ScZrSn (I4mm)

ScZrSn was modelled from ScZrAl (I4mm) by replacing Al by Sn.

Method
PBEsol: plane-wave DFT (our DFT code), gave the structure
PET-OMat-S: machine-learned potential, relaxed for itself
OFR2: meta-GGA DFT (VASP), relaxed for itself

Computing times, on virtual CPUs of a shared AMD EPYC server
Method | k-points | One run
PBEsol (our DFT code) | 12×12×12 | 32 s on 1 CPU
OFR2 (VASP) | 12×12×12 | not given
RPA@r2SCAN (VASP) | n/a | not given
PET-OMat-S | n/a | under 1 s on 1 CPU
One run is the wall time to compute the 3-atom cell from scratch, at fixed geometry with those k-points, plus any analysis of its bands, orbitals and charges, which differs between methods. The RPA's time for a cell covers about twenty starts of its program, on the primitive cell and several k-meshes, which count as one run.

The cell's proportions changed by 54% as it relaxed. A machine-learned potential finds that this structure, once disturbed, distorts and gains at least 19 meV per atom. The Fermi velocity is from interpolated bands, which at times puts it 10 to 20% too low. OFR2 is an orbital-free form of r2SCAN, made for metals, which takes the density's Laplacian in place of the kinetic energy density. The density of states is a broadened average over interpolated bands, and can be 20% or more from the value at the Fermi level itself.

Structure
The crystal is tetragonal (I4mm). Its primitive cell in extended XYZ format, in Å:
3
Lattice="0 -3.7204 0 -3.7204 0 0 1.8602 -1.8602 -4.6965" pbc="T T T"
Sn 0 -3.72 -3.194
Sc 0 -3.72 -0.037
Zr -1.86 -1.86 -1.669

Properties
Property | PBEsol | PET-OMat-S | OFR2
Formation energy (eV/atom) | −0.450 | −0.397 | −0.413
Volume per atom (Å³) | 21.67 | 22.67 | 22.19
Density of states at E_F (states/eV per atom) | 1.52 | n/a | 1.33
Highest phonon at Γ (cm⁻¹) | 211 | 211 | n/a
Mean Fermi velocity (10⁵ m/s) | 2.3 | n/a | 2.5

It has no band gap in PBEsol, and the states at the Fermi level are mainly Zr d and Sc d. r2SCAN in the program VASP has no result, as it relaxes the crystal to another structure. The hybrid HSE12 in our DFT code has no result, as it relaxes the crystal to another structure.

Stability
At 0 K, PBEsol finds it unstable against strain, though local-orbital PBEsol in the program SIESTA finds no imaginary vibration at the zone centre. The RPA's numerical error is about 5 meV per atom in a crystal with a clear gap and 15 in one without, or at times three times that, so it doesn't resolve smaller differences. In RPA@r2SCAN (VASP), at the PBEsol geometry and so with some strain energy, this crystal's formation energy from the elements is −0.430 eV/atom.